Relaxed structures: V2O2Te

In V2O2Te, every Te atom was replaced by S or Se. Each began in the structure of V2O2Te, and the atoms and the lattice relaxed within its symmetry.

V2O2Se (I41md), held on the lattice of V2O2Te, spin-polarized, relaxed in PBEsol (VASP):
{"group": "I4_1md", "cell": {"a": 5.702, "c": 9.371}, "sites": [["O", "8b", 0, 0.2791, 0.877], ["Se", "4a", 0, 0, 0.2304], ["V", "8b", 0, 0.2338, 0.6786]]}
